Relaxed structures: SnGe2SiO8

In SnGe2SiO8, every Ge atom was replaced by Hf or Pb. Each began in the structure of SnGe2SiO8, and the atoms and the lattice relaxed within its symmetry.

SnGe2SiO8 (Immm), relaxed in HSE06 (our DFT code):
{"group": "Immm", "cell": {"a": 5.798, "b": 6.234, "c": 6.368}, "sites": [["Ge", "4e", 0.247, 0.5, 0.5], ["O", "4i", 0, 0, 0.192], ["O", "4j", 0, 0.5, 0.3131], ["O", "8n", 0.2215, 0.1931, 0.5], ["Si", "2c", 0, 0, 0.5], ["Sn", "2d", 0, 0.5, 0]]}

SnGe2SiO8 (Immm), relaxed in r2SCAN+rVV10 (VASP):
{"group": "Immm", "cell": {"a": 5.831, "b": 6.219, "c": 6.357}, "sites": [["Ge", "4e", 0.247, 0.5, 0.5], ["O", "4i", 0, 0, 0.1935], ["O", "4j", 0, 0.5, 0.3127], ["O", "8n", 0.2213, 0.1939, 0.5], ["Si", "2c", 0, 0, 0.5], ["Sn", "2d", 0, 0.5, 0]]}

SnGe2SiO8 (Immm), relaxed in TM (VASP):
{"group": "Immm", "cell": {"a": 5.87, "b": 6.263, "c": 6.399}, "sites": [["Ge", "4e", 0.2454, 0.5, 0.5], ["O", "4i", 0, 0, 0.1934], ["O", "4j", 0, 0.5, 0.3127], ["O", "8n", 0.2206, 0.1932, 0.5], ["Si", "2c", 0, 0, 0.5], ["Sn", "2d", 0, 0.5, 0]]}

SnHf2SiO8 (Immm), relaxed in HSE06 (our DFT code):
{"group": "Immm", "cell": {"a": 6.161, "b": 6.589, "c": 6.605}, "sites": [["Hf", "4e", 0.249, 0, 0], ["O", "4g", 0, 0.2125, 0], ["O", "4h", 0, 0.2994, 0.5], ["O", "8m", 0.2188, 0.5, 0.183], ["Si", "2d", 0, 0.5, 0], ["Sn", "2c", 0, 0, 0.5]]}

SnHf2SiO8 (Immm), relaxed in PBEsol (our DFT code):
{"group": "Immm", "cell": {"a": 6.161, "b": 6.604, "c": 6.606}, "sites": [["Hf", "4e", 0.2485, 0, 0], ["O", "4i", 0, 0, 0.212], ["O", "4j", 0, 0.5, 0.3003], ["O", "8n", 0.2179, 0.1842, 0.5], ["Si", "2c", 0, 0, 0.5], ["Sn", "2d", 0, 0.5, 0]]}

SnHf2SiO8 (Immm), relaxed in r2SCAN (our DFT code):
{"group": "Immm", "cell": {"a": 6.165, "b": 6.598, "c": 6.605}, "sites": [["Hf", "4e", 0.2488, 0, 0], ["O", "4g", 0, 0.2127, 0], ["O", "4h", 0, 0.2995, 0.5], ["O", "8m", 0.2184, 0.5, 0.1836], ["Si", "2d", 0, 0.5, 0], ["Sn", "2c", 0, 0, 0.5]]}

SnHf2SiO8 (Immm), relaxed in LDA (VASP):
{"group": "Immm", "cell": {"a": 6.123, "b": 6.543, "c": 6.548}, "sites": [["Hf", "4e", 0.2484, 0, 0], ["O", "4i", 0, 0, 0.2121], ["O", "4j", 0, 0.5, 0.3013], ["O", "8n", 0.2179, 0.1852, 0.5], ["Si", "2c", 0, 0, 0.5], ["Sn", "2d", 0, 0.5, 0]]}

SnHf2SiO8 (Immm), relaxed in r2SCAN+rVV10 (VASP):
{"group": "Immm", "cell": {"a": 6.155, "b": 6.57, "c": 6.573}, "sites": [["Hf", "4e", 0.2488, 0, 0], ["O", "4g", 0, 0.2122, 0], ["O", "4h", 0, 0.3005, 0.5], ["O", "8m", 0.2183, 0.5, 0.1845], ["Si", "2d", 0, 0.5, 0], ["Sn", "2c", 0, 0, 0.5]]}

SnHf2SiO8 (Immm), relaxed in TM (VASP):
{"group": "Immm", "cell": {"a": 6.178, "b": 6.599, "c": 6.605}, "sites": [["Hf", "4e", 0.2485, 0, 0], ["O", "4i", 0, 0, 0.212], ["O", "4j", 0, 0.5, 0.3008], ["O", "8n", 0.217, 0.1848, 0.5], ["Si", "2c", 0, 0, 0.5], ["Sn", "2d", 0, 0.5, 0]]}

SnPb2SiO8 (Immm), relaxed in PBEsol (our DFT code):
{"group": "Immm", "cell": {"a": 6.313, "b": 6.741, "c": 6.758}, "sites": [["O", "4g", 0, 0.2186, 0], ["O", "4h", 0, 0.2933, 0.5], ["O", "8m", 0.2191, 0.5, 0.1748], ["Pb", "4e", 0.2488, 0, 0], ["Si", "2d", 0, 0.5, 0], ["Sn", "2c", 0, 0, 0.5]]}

SnPb2SiO8 (Immm), relaxed in LDA (VASP):
{"group": "Immm", "cell": {"a": 6.315, "b": 6.709, "c": 6.71}, "sites": [["O", "4i", 0, 0, 0.2212], ["O", "4j", 0, 0.5, 0.292], ["O", "8n", 0.2193, 0.1747, 0.5], ["Pb", "4e", 0.2486, 0, 0], ["Si", "2c", 0, 0, 0.5], ["Sn", "2d", 0, 0.5, 0]]}

SnPb2SiO8 (Immm), relaxed in r2SCAN+rVV10 (VASP):
{"group": "Immm", "cell": {"a": 6.303, "b": 6.71, "c": 6.725}, "sites": [["O", "4g", 0, 0.2192, 0], ["O", "4h", 0, 0.2932, 0.5], ["O", "8m", 0.2194, 0.5, 0.1754], ["Pb", "4e", 0.2489, 0, 0], ["Si", "2d", 0, 0.5, 0], ["Sn", "2c", 0, 0, 0.5]]}

SnPb2SiO8 (Immm), relaxed in TM (VASP):
{"group": "Immm", "cell": {"a": 6.349, "b": 6.755, "c": 6.765}, "sites": [["O", "4g", 0, 0.2198, 0], ["O", "4h", 0, 0.2929, 0.5], ["O", "8m", 0.2183, 0.5, 0.175], ["Pb", "4e", 0.2486, 0, 0], ["Si", "2d", 0, 0.5, 0], ["Sn", "2c", 0, 0, 0.5]]}

SnPb2SiO8 (Immm), held on the lattice of SnGe2SiO8, relaxed in HSE06 (our DFT code):
{"group": "Immm", "cell": {"a": 5.798, "b": 6.234, "c": 6.368}, "sites": [["O", "4i", 0, 0, 0.2264], ["O", "4j", 0, 0.5, 0.2912], ["O", "8n", 0.2201, 0.1813, 0.5], ["Pb", "4e", 0.2456, 0, 0], ["Si", "2c", 0, 0, 0.5], ["Sn", "2d", 0, 0.5, 0]]}

SnPb2SiO8 (Immm), held on the lattice of SnGe2SiO8, relaxed in PBEsol (our DFT code):
{"group": "Immm", "cell": {"a": 5.841, "b": 6.258, "c": 6.389}, "sites": [["O", "4i", 0, 0, 0.2273], ["O", "4j", 0, 0.5, 0.2913], ["O", "8n", 0.2198, 0.1808, 0.5], ["Pb", "4e", 0.2451, 0, 0], ["Si", "2c", 0, 0, 0.5], ["Sn", "2d", 0, 0.5, 0]]}

SnPb2SiO8 (Immm), held on the lattice of SnGe2SiO8, relaxed in r2SCAN (our DFT code):
{"group": "Immm", "cell": {"a": 5.818, "b": 6.236, "c": 6.374}, "sites": [["O", "4i", 0, 0, 0.2275], ["O", "4j", 0, 0.5, 0.2909], ["O", "8n", 0.22, 0.181, 0.5], ["Pb", "4e", 0.2453, 0, 0], ["Si", "2c", 0, 0, 0.5], ["Sn", "2d", 0, 0.5, 0]]}

SnPb2SiO8 (Immm), held on the lattice of SnGe2SiO8, relaxed in LDA (VASP):
{"group": "Immm", "cell": {"a": 5.849, "b": 6.221, "c": 6.35}, "sites": [["O", "4i", 0, 0, 0.2294], ["O", "4j", 0, 0.5, 0.289], ["O", "8n", 0.2189, 0.1794, 0.5], ["Pb", "4e", 0.2453, 0, 0], ["Si", "2c", 0, 0, 0.5], ["Sn", "2d", 0, 0.5, 0]]}

SnPb2SiO8 (Immm), held on the lattice of SnGe2SiO8, relaxed in r2SCAN+rVV10 (VASP):
{"group": "Immm", "cell": {"a": 5.831, "b": 6.219, "c": 6.357}, "sites": [["O", "4i", 0, 0, 0.2276], ["O", "4j", 0, 0.5, 0.2912], ["O", "8n", 0.2197, 0.1809, 0.5], ["Pb", "4e", 0.2452, 0, 0], ["Si", "2c", 0, 0, 0.5], ["Sn", "2d", 0, 0.5, 0]]}

SnPb2SiO8 (Immm), held on the lattice of SnGe2SiO8, relaxed in TM (VASP):
{"group": "Immm", "cell": {"a": 5.87, "b": 6.263, "c": 6.399}, "sites": [["O", "4i", 0, 0, 0.2278], ["O", "4j", 0, 0.5, 0.2911], ["O", "8n", 0.2191, 0.1807, 0.5], ["Pb", "4e", 0.2449, 0, 0], ["Si", "2c", 0, 0, 0.5], ["Sn", "2d", 0, 0.5, 0]]}
